Relaxed structures: Zr2CS

One point defect at a time was put into Zr2CS: S vacancy; H interstitial. The perfect cell has 32 atoms. Its lattice was held, and the atoms relaxed.

A neutral S vacancy in Zr2CS (P63/mmc), 32-atom cell, relaxed in PBEsol (Quantum ESPRESSO):
{"group": "P-6m2", "cell": {"a": 6.771, "c": 12.101}, "sites": [["C", "2i", "2/3", "1/3", 0.2478], ["C", "6n", 0.1666, 0.3332, 0.2482], ["S", "1d", "1/3", "2/3", 0.5], ["S", "3j", 0.5001, 0.0002, 0], ["S", "3k", 0.3323, 0.1661, 0.5], ["Zr", "2g", 0, 0, 0.3493], ["Zr", "2h", "1/3", "2/3", 0.1486], ["Zr", "6n", 0.3364, 0.1682, 0.148], ["Zr", "6n", 0.5002, 0.0005, 0.3516]]}

A neutral H interstitial in Zr2CS (P63/mmc), 32-atom cell, relaxed in PBEsol (Quantum ESPRESSO):
{"group": "P3m1", "cell": {"a": 6.771, "c": 12.101}, "sites": [["C", "1a", 0, 0, 0.0139], ["C", "1a", 0, 0, 0.4991], ["C", "3d", 0.5002, 0.0004, 0.4982], ["C", "3d", 0.5004, 0.0008, 0.9988], ["H", "1a", 0, 0, 0.8544], ["S", "1b", "1/3", "2/3", 0.2495], ["S", "1c", "2/3", "1/3", 0.7501], ["S", "3d", 0.1691, 0.3382, 0.7459], ["S", "3d", 0.3343, 0.1672, 0.2495], ["Zr", "1b", "1/3", "2/3", 0.5988], ["Zr", "1b", "1/3", "2/3", 0.8969], ["Zr", "1c", "2/3", "1/3", 0.1001], ["Zr", "1c", "2/3", "1/3", 0.3973], ["Zr", "3d", 0.1664, 0.3328, 0.3978], ["Zr", "3d", 0.167, 0.3341, 0.1005], ["Zr", "3d", 0.3297, 0.1648, 0.897], ["Zr", "3d", 0.3337, 0.1668, 0.6001]]}
